Relaxed structures: MnSe

In MnSe, every Se atom was replaced by S or Te. Each began in the structure of MnSe, and the atoms and the lattice relaxed within its symmetry.

MnSe (P63/mmc), spin-polarized, relaxed in LDA (VASP):
{"group": "P6_3/mmc", "cell": {"a": 3.476, "c": 5.776}, "sites": [["Mn", "2a", 0, 0, 0], ["Se", "2d", "1/3", "2/3", 0.75]]}

MnS (P63/mmc), spin-polarized, relaxed in LDA (VASP):
{"group": "P6_3/mmc", "cell": {"a": 3.217, "c": 5.468}, "sites": [["Mn", "2a", 0, 0, 0], ["S", "2d", "1/3", "2/3", 0.75]]}

MnTe (P63/mmc), spin-polarized, relaxed in LDA (VASP):
{"group": "P6_3/mmc", "cell": {"a": 3.823, "c": 5.833}, "sites": [["Mn", "2a", 0, 0, 0], ["Te", "2d", "1/3", "2/3", 0.75]]}

MnS (P63/mmc), held on the lattice of MnSe, spin-polarized, relaxed in LDA (VASP):
{"group": "P6_3/mmc", "cell": {"a": 3.478, "c": 5.779}, "sites": [["Mn", "2a", 0, 0, 0], ["S", "2d", "1/3", "2/3", 0.75]]}
